Relaxed structures: KYIn2Cl6

In KYIn2Cl6, one In atom in 6 (site 2 of 2) was replaced by Cd or Tl. All runs used one cell of 30 atoms, in which the atoms and the lattice relaxed.

KYIn2Cl6 (R3), relaxed in r2SCAN+rVV10 (doubtful: it relaxed to a cell whose proportions differ from the given one's by over 8%):
{"group": "R3", "cell": {"a": 7.852, "c": 17.221}, "sites": [["Cl", "9b", 0.0173, 0.7498, 0.601], ["Cl", "9b", 0.0848, 0.3515, 0.0919], ["In", "3a", 0, 0, 0.2234], ["In", "3a", 0, 0, 0.7333], ["K", "3a", 0, 0, 0.9858], ["Y", "3a", 0, 0, 0.5015]]}

Cd substituting for In (site 2 of 2) in KYIn2Cl6 (R3), 1 in 6, spin-polarized, relaxed in HSE06:
30
Lattice="3.8544 6.676 0 3.8544 -6.676 0 0 0 -19.7509" pbc="T T T"
K 0 0 -19.649
In 3.854 2.225 -18.862
Cl 3.094 -4.331 -17.613
Cl 6.058 -1.831 -17.613
Cl 2.411 -0.514 -17.613
Y 3.854 -2.225 -16.232
Cd 0 0 -15.638
Cl 4.872 -4.04 -14.544
Cl 1.775 -2.199 -14.544
Cl 4.917 -0.437 -14.544
K 3.854 2.225 -13.312
In 3.854 -2.225 -12.144
Cl 2.193 0.501 -11.165
Cl 6.178 1.649 -11.165
Cl 3.192 4.526 -11.165
Y 0 0 -9.803
In 3.854 2.225 -9.034
Cl 4.615 -4.768 -8.108
Cl 1.272 -1.613 -8.108
Cl 5.676 -0.295 -8.108
K 3.854 -2.225 -6.572
In 0 0 -5.745
Cl 3.166 0.099 -4.532
Cl 6.04 2.692 -4.532
Cl 2.357 3.885 -4.532
Y 3.854 2.225 -3.151
In 3.854 -2.225 -2.399
Cl 5.118 0.597 -1.46
Cl 1.813 1.945 -1.46
Cl 4.633 4.133 -1.46

Cd substituting for In (site 2 of 2) in KYIn2Cl6 (R3), 1 in 6, spin-polarized, relaxed in PBEsol:
30
Lattice="3.7776 6.5431 0 3.7776 -6.5431 0 0 0 -19.2259" pbc="T T T"
K 0 0 -19.114
In 3.778 2.181 -18.337
Cl 2.965 -4.254 -17.125
Cl 5.979 -1.848 -17.125
Cl 2.388 -0.441 -17.125
Y 3.778 -2.181 -15.76
Cd 0 0 -15.263
Cl 4.668 -4.045 -14.082
Cl 1.718 -2.02 -14.082
Cl 4.947 -0.478 -14.082
K 3.778 2.181 -13.047
In 3.778 -2.181 -11.755
Cl 2.191 0.471 -10.92
Cl 6.052 1.662 -10.92
Cl 3.09 4.41 -10.92
Y 0 0 -9.58
In 3.778 2.181 -8.856
Cl 4.589 -4.68 -7.894
Cl 1.208 -1.634 -7.894
Cl 5.536 -0.229 -7.894
K 3.778 -2.181 -6.422
In 0 0 -5.593
Cl 3.032 0.086 -4.432
Cl 5.965 2.583 -4.432
Cl 2.336 3.874 -4.432
Y 3.778 2.181 -3.07
In 3.778 -2.181 -2.387
Cl 4.967 0.522 -1.387
Cl 1.747 1.981 -1.387
Cl 4.62 4.04 -1.387

Cd substituting for In (site 2 of 2) in KYIn2Cl6 (R3), 1 in 6, spin-polarized, relaxed in r2SCAN:
30
Lattice="3.8467 6.6627 0 3.8467 -6.6627 0 0 0 -19.0612" pbc="T T T"
K 0 0 -18.96
In 3.847 2.221 -18.13
Cl 3.096 -4.329 -17.021
Cl 6.048 -1.818 -17.021
Cl 2.397 -0.517 -17.021
Y 3.847 -2.221 -15.643
Cd 0 0 -15.041
Cl 4.792 -4.063 -13.94
Cl 1.778 -2.119 -13.94
Cl 4.969 -0.481 -13.94
K 3.847 2.221 -12.973
In 3.847 -2.221 -11.569
Cl 2.205 0.546 -10.862
Cl 6.118 1.636 -10.862
Cl 3.217 4.48 -10.862
Y 0 0 -9.535
In 3.847 2.221 -8.716
Cl 4.599 -4.757 -7.836
Cl 1.274 -1.604 -7.836
Cl 5.667 -0.301 -7.836
K 3.847 -2.221 -6.389
In 0 0 -5.506
Cl 3.177 0.077 -4.425
Cl 6.038 2.713 -4.425
Cl 2.325 3.873 -4.425
Y 3.847 2.221 -3.067
In 3.847 -2.221 -2.271
Cl 5.101 0.592 -1.37
Cl 1.808 1.949 -1.37
Cl 4.63 4.122 -1.37

Cd substituting for In (site 2 of 2) in KYIn2Cl6 (R3), 1 in 6, spin-polarized, relaxed in r2SCAN+rVV10 (doubtful: it relaxed to a cell whose proportions differ from the given one's by over 8%):
30
Lattice="3.8695 6.7021 0 3.8695 -6.7021 0 0 0 -17.7238" pbc="T T T"
In 3.869 2.234 -16.61
Cl 3.137 -4.336 -16.003
Cl 6.056 -1.817 -16.003
Cl 2.415 -0.549 -16.003
Y 3.869 -2.234 -14.632
Cd 0 0 -13.92
Cl 4.802 -4.087 -12.946
Cl 1.798 -2.115 -12.946
Cl 5.008 -0.499 -12.946
K 3.869 2.234 -12.198
In 3.869 -2.234 -10.583
Cl 2.235 0.502 -10.177
Cl 6.187 1.685 -10.177
Cl 3.186 4.515 -10.177
Y 0 0 -8.898
In 3.869 2.234 -7.965
Cl 4.704 -4.848 -7.193
Cl 1.188 -1.65 -7.193
Cl 5.716 -0.204 -7.193
K 3.869 -2.234 -6.053
In 0 0 -4.872
Cl 3.169 0.099 -4.215
Cl 6.068 2.695 -4.215
Cl 2.371 3.908 -4.215
Y 3.869 2.234 -2.889
In 3.869 -2.234 -1.962
Cl 5.02 0.558 -1.175
Cl 1.843 2.076 -1.175
Cl 4.746 4.068 -1.175
K 0 0 -0.09

Tl substituting for In (site 2 of 2) in KYIn2Cl6 (R3), 1 in 6, relaxed in HSE06:
30
Lattice="3.8983 6.7521 0 3.8983 -6.7521 0 0 0 -19.5565" pbc="T T T"
In 3.898 2.251 -18.646
Cl 3.208 -4.382 -17.546
Cl 6.089 -1.783 -17.546
Cl 2.398 -0.587 -17.546
Y 3.898 -2.251 -16.18
Tl 0 0 -15.367
Cl 5.139 -3.888 -14.469
Cl 1.86 -2.507 -14.469
Cl 4.696 -0.357 -14.469
K 3.898 2.251 -13.038
In 3.898 -2.251 -12.131
Cl 2.192 0.473 -11.015
Cl 6.291 1.662 -11.015
Cl 3.212 4.617 -11.015
Y 0 0 -9.643
In 3.898 2.251 -8.883
Cl 4.718 -4.864 -7.946
Cl 1.226 -1.654 -7.946
Cl 5.751 -0.234 -7.946
K 3.898 -2.251 -6.529
In 0 0 -5.595
Cl 3.209 0.112 -4.498
Cl 6.095 2.724 -4.498
Cl 2.39 3.917 -4.498
Y 3.898 2.251 -3.133
In 3.898 -2.251 -2.364
Cl 5.129 0.6 -1.436
Cl 1.854 2.01 -1.436
Cl 4.713 4.142 -1.436
K 0 0 -0.009

Tl substituting for In (site 2 of 2) in KYIn2Cl6 (R3), 1 in 6, relaxed in PBEsol:
30
Lattice="3.8285 6.6312 0 3.8285 -6.6312 0 0 0 -18.9795" pbc="T T T"
In 3.829 2.21 -18.051
Cl 3.093 -4.317 -17.054
Cl 6.021 -1.794 -17.054
Cl 2.371 -0.52 -17.054
Y 3.829 -2.21 -15.709
Tl 0 0 -14.967
Cl 4.991 -3.875 -14.005
Cl 1.806 -2.384 -14.005
Cl 4.689 -0.372 -14.005
K 3.829 2.21 -12.682
In 3.829 -2.21 -11.729
Cl 2.194 0.415 -10.71
Cl 6.2 1.693 -10.71
Cl 3.091 4.523 -10.71
Y 0 0 -9.36
In 3.829 2.21 -8.674
Cl 4.725 -4.802 -7.67
Cl 1.136 -1.691 -7.67
Cl 5.625 -0.139 -7.67
K 3.829 -2.21 -6.373
In 0 0 -5.386
Cl 3.09 0.097 -4.388
Cl 6.028 2.628 -4.388
Cl 2.368 3.906 -4.388
Y 3.829 2.21 -3.045
In 3.829 -2.21 -2.349
Cl 4.97 0.524 -1.355
Cl 1.797 2.065 -1.355
Cl 4.719 4.042 -1.355
K 0 0 -0.05

Tl substituting for In (site 2 of 2) in KYIn2Cl6 (R3), 1 in 6, relaxed in r2SCAN:
30
Lattice="3.9076 6.7682 0 3.9076 -6.7682 0 0 0 -18.5772" pbc="T T T"
In 3.908 2.256 -17.577
Cl 3.225 -4.401 -16.748
Cl 6.107 -1.775 -16.748
Cl 2.391 -0.592 -16.748
Y 3.908 -2.256 -15.406
Tl 0 0 -14.529
Cl 5.102 -3.916 -13.684
Cl 1.872 -2.461 -13.684
Cl 4.748 -0.391 -13.684
K 3.908 2.256 -12.467
In 3.908 -2.256 -11.385
Cl 2.197 0.486 -10.552
Cl 6.296 1.659 -10.552
Cl 3.23 4.622 -10.552
Y 0 0 -9.198
In 3.908 2.256 -8.379
Cl 4.771 -4.908 -7.491
Cl 1.179 -1.678 -7.491
Cl 5.772 -0.182 -7.491
K 3.908 -2.256 -6.286
In 0 0 -5.177
Cl 3.226 0.103 -4.358
Cl 6.113 2.742 -4.358
Cl 2.384 3.923 -4.358
Y 3.908 2.256 -3.016
In 3.908 -2.256 -2.183
Cl 5.095 0.584 -1.309
Cl 1.865 2.064 -1.309
Cl 4.762 4.121 -1.309
K 0 0 -0.087

Tl substituting for In (site 2 of 2) in KYIn2Cl6 (R3), 1 in 6, relaxed in r2SCAN+rVV10 (doubtful: it relaxed to a cell whose proportions differ from the given one's by over 8%):
30
Lattice="3.9317 6.8099 0 3.9317 -6.8099 0 0 0 -17.1564" pbc="T T T"
In 3.932 2.27 -16.004
Cl 3.214 -4.416 -15.586
Cl 6.149 -1.818 -15.586
Cl 2.432 -0.576 -15.586
Y 3.932 -2.27 -14.281
Tl 0 0 -13.231
Cl 5.074 -3.948 -12.563
Cl 1.908 -2.42 -12.563
Cl 4.814 -0.442 -12.563
K 3.932 2.27 -11.668
In 3.932 -2.27 -10.296
Cl 2.198 0.442 -9.889
Cl 6.382 1.683 -9.889
Cl 3.215 4.685 -9.889
Y 0 0 -8.551
In 3.932 2.27 -7.582
Cl 4.855 -4.991 -6.846
Cl 1.114 -1.71 -6.846
Cl 5.826 -0.11 -6.846
K 3.932 -2.27 -5.969
In 0 0 -4.561
Cl 3.21 0.131 -4.158
Cl 6.145 2.715 -4.158
Cl 2.44 3.964 -4.158
Y 3.932 2.27 -2.838
In 3.932 -2.27 -1.863
Cl 5.053 0.566 -1.133
Cl 1.896 2.151 -1.133
Cl 4.847 4.093 -1.133
K 0 0 -0.239
